Relaxed structures: In3Ga2P3As2

Films of In3Ga2P3As2 with (010) faces were cut to different thicknesses. Each has the bulk's composition, and bare surfaces. Indices refer to the conventional cell of the ordered crystal (Cm). The in-plane lattice was held at the bulk's, and all atoms relaxed.

The (010) surface of In3Ga2P3As2 (Cm), 4.1 Å film, relaxed in PBE:
20
Lattice="12.4614 0 0 -2.7775 9.7864 0 0 0 15.0674" pbc="T T F"
As 10.865 0.494 6.042
As 6.645 6.561 6.081
P 5.409 2.43 6.303
P 1.038 8.303 6.398
P -0.086 4.591 6.521
Ga 6.392 8.813 7.058
In 10.618 2.859 7.201
In 5.042 4.775 7.223
In 3.657 0.894 7.316
Ga -0.466 6.766 7.351
Ga 7.153 1.873 7.717
In 8.499 5.787 7.751
In -2.577 9.668 7.844
In 2.999 7.752 7.867
Ga 1.55 3.92 8.009
P 4.756 9.484 8.546
P 8.657 3.41 8.669
P 10.251 7.323 8.764
As 1.803 1.668 8.987
As 3.246 5.387 9.025

The (010) surface of In3Ga2P3As2 (Cm), 6.2 Å film, relaxed in PBE:
30
Lattice="12.4614 0 0 -2.7775 9.7864 0 0 0 17.1349" pbc="T T F"
As 10.965 0.411 6.148
As 6.937 6.543 6.16
P 1.28 8.204 6.272
P 5.759 2.298 6.374
P 0.029 4.537 6.408
In 3.691 0.874 6.817
In 10.538 2.929 6.829
In 5.12 4.732 6.781
Ga 6.328 8.799 6.915
Ga -0.455 6.779 6.955
In 12.18 0.022 8.567
As 1.82 1.679 8.567
Ga 6.76 1.986 8.567
P 8.701 3.458 8.567
Ga 1.036 4.09 8.567
As 3.225 5.33 8.567
In 8.102 5.994 8.567
P 10.335 7.357 8.567
In 2.551 7.904 8.567
P 4.707 9.422 8.567
Ga -0.455 6.779 10.18
Ga 6.328 8.799 10.22
In 3.691 0.874 10.318
In 10.538 2.929 10.306
In 5.12 4.732 10.354
P 0.029 4.537 10.727
P 5.759 2.298 10.76
P 1.28 8.204 10.863
As 10.965 0.411 10.987
As 6.937 6.543 10.975

The (010) surface of In3Ga2P3As2 (Cm), 8.3 Å film, relaxed in PBE:
40
Lattice="12.4614 0 0 -2.7775 9.7864 0 0 0 19.2023" pbc="T T F"
As 10.943 0.406 6.092
As 6.901 6.559 6.143
P 1.267 8.202 6.25
P 5.793 2.309 6.38
P 0.032 4.524 6.424
In 3.763 0.863 6.907
In 5.157 4.721 6.905
In 10.597 2.884 6.96
Ga 6.374 8.799 7.026
Ga -0.397 6.749 7.071
In 8.2 5.951 8.412
In 2.637 7.906 8.425
In 9.551 9.731 8.35
Ga 6.858 1.968 8.494
Ga 1.141 4.041 8.476
As 1.892 1.656 8.574
P 8.771 3.436 8.64
As 3.261 5.332 8.623
P -2.05 7.3 8.654
P 4.761 9.419 8.65
P 5.569 2.407 10.548
As 10.88 0.438 10.579
P -0.081 4.526 10.552
As 6.734 6.549 10.628
P 1.151 8.329 10.562
Ga -0.761 6.862 10.708
Ga 5.983 8.934 10.726
In 3.358 1.058 10.79
In 10.257 3.013 10.777
In 4.709 4.838 10.852
Ga 7.222 1.856 12.131
Ga 1.532 3.906 12.176
In 2.977 7.778 12.243
In 8.605 5.756 12.295
In -2.462 9.614 12.297
P -1.827 7.203 12.822
P 4.874 9.417 12.778
P 8.887 3.309 12.953
As 2.059 1.666 13.059
As 3.324 5.299 13.11
